Computed properties of Ba5SrB2P2O6 (P-6m2)

Ba5SrB2P2O6 was modelled from Sr3BPO3 (P63/mmc) by replacing 83.3% of the Sr by Ba in an ordered pattern.

r2SCAN: meta-GGA DFT (our DFT code), gave the structure
G0W0@HSE06: many-body GW (VASP), at the r2SCAN geometry
PBEsol: plane-wave DFT (our DFT code), relaxed for itself

Computing times, on virtual CPUs of a shared AMD EPYC server
Method | k-points | One run
r2SCAN (our DFT code) | 5×5×2 | 63 s on 1 CPU
PBEsol (our DFT code) | 5×5×2 | 34 s on 1 CPU
r2SCAN+D3(BJ) (our DFT code) | 5×5×2 | 40 s on 1 CPU
MS-PBEl (VASP) | 5×5×2 | not given
HSE06 (VASP) | 3×3×1 | not given
HISS (our DFT code) | 3×3×1 | 52 s on 1 CPU
G0W0@HSE06 (VASP) | 3×3×1 | not given
evGW0@r2SCAN (VASP) | 3×3×1 | not given
One run is the wall time to compute the 16-atom cell from scratch, at fixed geometry with those k-points, plus any analysis of its bands, orbitals and charges, which differs between methods.

The G0W0@HSE06 k-mesh misses a band edge, which was reached by a step of 0.12 eV along the r2SCAN bands. The formation energy's elemental references include orthorhombic P.

Property | Method and value
Band gap (eV) | r2SCAN gives 2.01, G0W0@HSE06 gives 3.38, PBEsol gives 1.55
Formation energy (eV/atom) | r2SCAN gives −2.514, PBEsol gives −2.331
Volume per atom (Å³) | r2SCAN gives 21.70, PBEsol gives 20.95
Mean static permittivity | r2SCAN gives 14.3, PBEsol gives 15.5
Bulk modulus (GPa) | PBEsol gives 49
Harmonic-mean electron mass (m_e) | r2SCAN gives 0.947, PBEsol gives 0.885

In r2SCAN the gap is indirect; the valence edge is mainly P p; the conduction edge is mainly Ba d. The self-consistent evGW0@r2SCAN in the program VASP gives a band gap of 3.29 eV.

At 0 K, r2SCAN finds no imaginary vibration at the zone centre.

Hexagonal, P-6m2 (No. 187), with a = 5.468 Å, c = 13.409 Å
B 1c (1/3, 2/3, 0), 1f (2/3, 1/3, 1/2)
O 3j (0.0409, 0.5205, 0), 3k (0.5204, 0.0409, 1/2)
P 2g (0, 0, 0.2549)
Ba 1a (0, 0, 0), 2h (1/3, 2/3, 0.3492), 2i (2/3, 1/3, 0.1546)
Sr 1b (0, 0, 1/2)

Sr has 6 O at 2.74 and 2 P at 3.29 Å; B has 3 O at 1.38 Å.